Relaxed structures: SnPt3S4Se4

One point defect at a time was put into SnPt3S4Se4: Se vacancy (site 2 of 4); Sn-on-Pt antisite (site 2 of 3). The perfect cell has 36 atoms. Its lattice was held, and the atoms relaxed.

SnPt3S4Se4 (P3m1), relaxed in rVV10:
{"group": "P3m1", "cell": {"a": 3.753, "c": 21.259}, "sites": [["Pt", "1a", 0, 0, 0.0065], ["Pt", "1a", 0, 0, 0.2432], ["Pt", "1a", 0, 0, 0.4933], ["S", "1b", "1/3", "2/3", 0.6865], ["S", "1b", "1/3", "2/3", 0.9508], ["S", "1c", "2/3", "1/3", 0.0618], ["S", "1c", "2/3", "1/3", 0.8271], ["Se", "1b", "1/3", "2/3", 0.1797], ["Se", "1b", "1/3", "2/3", 0.4299], ["Se", "1c", "2/3", "1/3", 0.3068], ["Se", "1c", "2/3", "1/3", 0.5572], ["Sn", "1a", 0, 0, 0.7571]]}

A neutral Se vacancy (site 2 of 4) in SnPt3S4Se4 (P3m1), 36-atom cell, relaxed in r2SCAN+D3(BJ):
{"group": "P31m", "cell": {"a": 6.339, "c": 21.843}, "sites": [["Pt", "3c", 0, 0.6659, 0.7534], ["Pt", "3c", 0, 0.6667, 0.9914], ["Pt", "3c", 0, 0.6736, 0.508], ["S", "1a", 0, 0, 0.0451], ["S", "1a", 0, 0, 0.3136], ["S", "2b", "1/3", "2/3", 0.0452], ["S", "2b", "1/3", "2/3", 0.3132], ["S", "3c", 0, 0.3329, 0.1791], ["S", "3c", 0, 0.3332, 0.938], ["Se", "1a", 0, 0, 0.8138], ["Se", "2b", "1/3", "2/3", 0.5691], ["Se", "2b", "1/3", "2/3", 0.8146], ["Se", "3c", 0, 0.3296, 0.4496], ["Se", "3c", 0, 0.3307, 0.6921], ["Sn", "3c", 0, 0.6664, 0.246]]}

A neutral Se vacancy (site 2 of 4) in SnPt3S4Se4 (P3m1), 36-atom cell, relaxed in rVV10:
{"group": "P31m", "cell": {"a": 6.5, "c": 21.259}, "sites": [["Pt", "3c", 0, 0.6655, 0.7541], ["Pt", "3c", 0, 0.6666, 0.9932], ["Pt", "3c", 0, 0.6742, 0.5054], ["S", "1a", 0, 0, 0.0488], ["S", "1a", 0, 0, 0.3175], ["S", "2b", "1/3", "2/3", 0.049], ["S", "2b", "1/3", "2/3", 0.3164], ["S", "3c", 0, 0.3325, 0.1759], ["S", "3c", 0, 0.3333, 0.9377], ["Se", "1a", 0, 0, 0.8168], ["Se", "2b", "1/3", "2/3", 0.5692], ["Se", "2b", "1/3", "2/3", 0.8179], ["Se", "3c", 0, 0.3286, 0.4449], ["Se", "3c", 0, 0.3308, 0.69], ["Sn", "3c", 0, 0.6661, 0.2459]]}

A neutral Sn-on-Pt antisite (site 2 of 3) in SnPt3S4Se4 (P3m1), 36-atom cell, relaxed in r2SCAN+D3(BJ):
{"group": "P31m", "cell": {"a": 6.339, "c": 21.843}, "sites": [["Pt", "1a", 0, 0, 0.4999], ["Pt", "1a", 0, 0, 0.9996], ["Pt", "2b", "1/3", "2/3", 0.5012], ["Pt", "2b", "1/3", "2/3", 0.7579], ["Pt", "2b", "1/3", "2/3", 0.9985], ["S", "3c", 0, 0.3332, 0.3094], ["S", "3c", 0, 0.3347, 0.0522], ["S", "3c", 0, 0.6667, 0.1758], ["S", "3c", 0, 0.6689, 0.9456], ["Se", "3c", 0, 0.3307, 0.5617], ["Se", "3c", 0, 0.3525, 0.8231], ["Se", "3c", 0, 0.6463, 0.6923], ["Se", "3c", 0, 0.6649, 0.4398], ["Sn", "1a", 0, 0, 0.2425], ["Sn", "1a", 0, 0, 0.7576], ["Sn", "2b", "1/3", "2/3", 0.2425]]}

A neutral Sn-on-Pt antisite (site 2 of 3) in SnPt3S4Se4 (P3m1), 36-atom cell, relaxed in rVV10:
{"group": "P31m", "cell": {"a": 6.5, "c": 21.259}, "sites": [["Pt", "1a", 0, 0, 0.4996], ["Pt", "1a", 0, 0, 0.9998], ["Pt", "2b", "1/3", "2/3", 0.5013], ["Pt", "2b", "1/3", "2/3", 0.757], ["Pt", "2b", "1/3", "2/3", 0.9986], ["S", "3c", 0, 0.3331, 0.3133], ["S", "3c", 0, 0.3347, 0.0543], ["S", "3c", 0, 0.6667, 0.1734], ["S", "3c", 0, 0.6693, 0.9438], ["Se", "3c", 0, 0.3301, 0.5641], ["Se", "3c", 0, 0.3534, 0.8251], ["Se", "3c", 0, 0.6468, 0.6887], ["Se", "3c", 0, 0.6649, 0.4373], ["Sn", "1a", 0, 0, 0.243], ["Sn", "1a", 0, 0, 0.7573], ["Sn", "2b", "1/3", "2/3", 0.2431]]}
